Relaxed structures: InAl4P5

In InAl4P5, one P atom in 15 (next to 4 Al) was replaced by O or Se. All runs used one cell of 30 atoms, in which the atoms and the lattice relaxed.

InAl4P5 (I-4), relaxed in PBE0:
{"group": "I-4", "cell": {"a": 8.773, "c": 5.555}, "sites": [["Al", "8g", 0.0994, 0.8034, 0.2508], ["In", "2d", 0, 0.5, 0.75], ["P", "2a", 0, 0, 0], ["P", "8g", 0.1062, 0.2904, 0.4835]]}

O substituting for P (next to 4 Al) in InAl4P5 (I-4), 1 in 15, spin-polarized, relaxed in r2SCAN:
{"group": "I-4", "cell": {"a": 8.673, "c": 16.478}, "sites": [["Al", "8g", 0.0884, 0.8275, 0.0744], ["Al", "8g", 0.0947, 0.7996, 0.417], ["Al", "8g", 0.1044, 0.8016, 0.7485], ["In", "2c", 0, 0.5, 0.25], ["In", "4f", 0, 0.5, 0.5836], ["O", "2a", 0, 0, 0], ["P", "4e", 0, 0, 0.3338], ["P", "8g", 0.102, 0.2861, 0.1583], ["P", "8g", 0.1021, 0.2828, 0.8302], ["P", "8g", 0.1179, 0.2925, 0.4943]]}

O substituting for P (next to 4 Al) in InAl4P5 (I-4), 1 in 15, spin-polarized, relaxed in PBEsol:
{"group": "I-4", "cell": {"a": 8.651, "c": 16.441}, "sites": [["Al", "8g", 0.088, 0.8286, 0.0742], ["Al", "8g", 0.0944, 0.7995, 0.417], ["Al", "8g", 0.1049, 0.8014, 0.7483], ["In", "2c", 0, 0.5, 0.25], ["In", "4f", 0, 0.5, 0.5834], ["O", "2a", 0, 0, 0], ["P", "4e", 0, 0, 0.3337], ["P", "8g", 0.1015, 0.2863, 0.1583], ["P", "8g", 0.1015, 0.2827, 0.8305], ["P", "8g", 0.1184, 0.2928, 0.4943]]}

O substituting for P (next to 4 Al) in InAl4P5 (I-4), 1 in 15, spin-polarized, relaxed in HSE06:
{"group": "I-4", "cell": {"a": 8.667, "c": 16.454}, "sites": [["Al", "8g", 0.0882, 0.8277, 0.0743], ["Al", "8g", 0.0948, 0.7998, 0.417], ["Al", "8g", 0.1046, 0.8015, 0.7486], ["In", "2c", 0, 0.5, 0.25], ["In", "4f", 0, 0.5, 0.5836], ["O", "2a", 0, 0, 0], ["P", "4e", 0, 0, 0.3337], ["P", "8g", 0.102, 0.2865, 0.1584], ["P", "8g", 0.102, 0.2828, 0.8303], ["P", "8g", 0.1178, 0.2926, 0.4943]]}

O substituting for P (next to 4 Al) in InAl4P5 (I-4), 1 in 15, spin-polarized, relaxed in PBE0:
{"group": "I-4", "cell": {"a": 8.663, "c": 16.461}, "sites": [["Al", "8g", 0.0881, 0.828, 0.0744], ["Al", "8g", 0.0948, 0.7997, 0.417], ["Al", "8g", 0.1043, 0.8015, 0.7486], ["In", "2c", 0, 0.5, 0.25], ["In", "4f", 0, 0.5, 0.5835], ["O", "2a", 0, 0, 0], ["P", "4e", 0, 0, 0.3338], ["P", "8g", 0.1019, 0.2865, 0.1584], ["P", "8g", 0.102, 0.2831, 0.8304], ["P", "8g", 0.1179, 0.2927, 0.4943]]}

Se substituting for P (next to 4 Al) in InAl4P5 (I-4), 1 in 15, relaxed in r2SCAN:
{"group": "I-4", "cell": {"a": 8.778, "c": 16.781}, "sites": [["Al", "8g", 0.0987, 0.8035, 0.4166], ["Al", "8g", 0.0987, 0.8043, 0.7496], ["Al", "8g", 0.1048, 0.7911, 0.0891], ["In", "2c", 0, 0.5, 0.25], ["In", "4f", 0, 0.5, 0.5835], ["P", "4e", 0, 0, 0.3337], ["P", "8g", 0.1053, 0.2916, 0.8272], ["P", "8g", 0.1053, 0.2897, 0.4951], ["P", "8g", 0.1079, 0.2902, 0.1616], ["Se", "2a", 0, 0, 0]]}

Se substituting for P (next to 4 Al) in InAl4P5 (I-4), 1 in 15, relaxed in PBEsol:
{"group": "I-4", "cell": {"a": 8.757, "c": 16.747}, "sites": [["Al", "8g", 0.0985, 0.8035, 0.4166], ["Al", "8g", 0.0989, 0.8044, 0.7494], ["Al", "8g", 0.1048, 0.7913, 0.0891], ["In", "2c", 0, 0.5, 0.25], ["In", "4f", 0, 0.5, 0.5834], ["P", "4e", 0, 0, 0.3338], ["P", "8g", 0.1047, 0.292, 0.8272], ["P", "8g", 0.1052, 0.29, 0.4954], ["P", "8g", 0.108, 0.2906, 0.1618], ["Se", "2a", 0, 0, 0]]}

Se substituting for P (next to 4 Al) in InAl4P5 (I-4), 1 in 15, relaxed in HSE06:
{"group": "I-4", "cell": {"a": 8.783, "c": 16.728}, "sites": [["Al", "8g", 0.0989, 0.8036, 0.4168], ["Al", "8g", 0.099, 0.8044, 0.7496], ["Al", "8g", 0.105, 0.791, 0.0889], ["In", "2c", 0, 0.5, 0.25], ["In", "4f", 0, 0.5, 0.5835], ["P", "4e", 0, 0, 0.3338], ["P", "8g", 0.1049, 0.2899, 0.4952], ["P", "8g", 0.1052, 0.2916, 0.8272], ["P", "8g", 0.1077, 0.2904, 0.1615], ["Se", "2a", 0, 0, 0]]}
